Relaxed structures: CdIn2O4

In CdIn2O4, every Cd atom was replaced by Mg or Zn. Each began in the structure of CdIn2O4, and the atoms and the lattice relaxed within its symmetry.

MgIn2O4 (Fd-3m), held on the lattice of CdIn2O4, relaxed in PBEsol (VASP):
{"group": "Fd-3m", "origin": 2, "cell": {"a": 9.209}, "sites": [["In", "16d", 0, 0, 0.5], ["Mg", "8a", 0.125, 0.125, 0.125], ["O", "32e", 0.0077, 0.0077, 0.7423]]}
